SmIr2Sn2 (I4/mmm)

SmIr2Sn2 was built from SmIr2Si2 (I4/mmm) by replacing Si by Sn.

How was it computed?
The geometry is from PBEsol (our DFT code, 420 eV cutoff) under symmetry constraints. Values from the hybrid HSE06 (our DFT code) follow a separate relaxation.

Computing times, on virtual CPUs of a shared Intel Xeon server
Method | k-points | One run
PBEsol (our DFT code) | 10×10×10 | 1.7 min on 4 CPUs
r2SCAN (our DFT code) | 10×10×10 | 1.9 min on 6 CPUs
TM (VASP) | 10×10×10 | not given
HSE06 (our DFT code) | 8×8×8 | 7.3 min on 16 CPUs
HSEsol (our DFT code) | 8×8×8 | 7.1 min on 16 CPUs
One run is the wall time to compute the 5-atom cell from scratch, at fixed geometry with those k-points, plus any analysis of its bands, orbitals and charges, which differs between methods.

A machine-learned potential finds that this structure, once disturbed, distorts and gains at least 40 meV per atom. PBEsol: Without U the 4f levels lie too near the Fermi level. HSE06: An open 4f shell can settle in one of several states, which need not be the lowest. HSE06 tends to make a metal's bands too wide and its moments too large, so a GGA is often nearer to measurement. The density of states is a broadened average over interpolated bands, and can be 20% or more from the value at the Fermi level itself. Bulk SmIr2Sn2 was computed with parallel spins. At its relaxed geometry under PBEsol, the lower of two antiparallel starts ends within 15 meV per magnetic atom, so the true order is left open.

Where are the atoms?
data_SmIr2Sn2
_symmetry_space_group_name_H-M 'I4/mmm'
_symmetry_Int_Tables_number 139
_cell_length_a 4.337
_cell_length_b 4.337
_cell_length_c 11.339
_cell_angle_alpha 90
_cell_angle_beta 90
_cell_angle_gamma 90
loop_
_atom_site_label
_atom_site_fract_x
_atom_site_fract_y
_atom_site_fract_z
Sn1 0 0 0.3753
Sm1 0 0 0
Ir1 0 0.5 0.25

What does the calculation predict?
Method | Formation energy (eV/atom) | Spin moment per atom (μB) | Volume per atom (Å³) | Density of states at E_F (states/eV per atom)
PBEsol | −0.433 | 1.18 | 21.33 | 2.10
HSE06 | n/a | 1.21 | 22.10 | 0.30

It has no band gap in PBEsol, and the states at the Fermi level are mainly Sm f. It has none in HSE06 or HSEsol either. All-electron LDA (VWN) in the program FLEUR disagrees on the density of states at E_F, giving 3.14 states/eV per atom.

What is known of its stability?
At 0 K, PBEsol finds no imaginary vibration at the zone centre, though the machine-learned potential MACE-MPA-0 finds it unstable, with imaginary vibration in a supercell of 40 atoms (down to 41i cm⁻¹).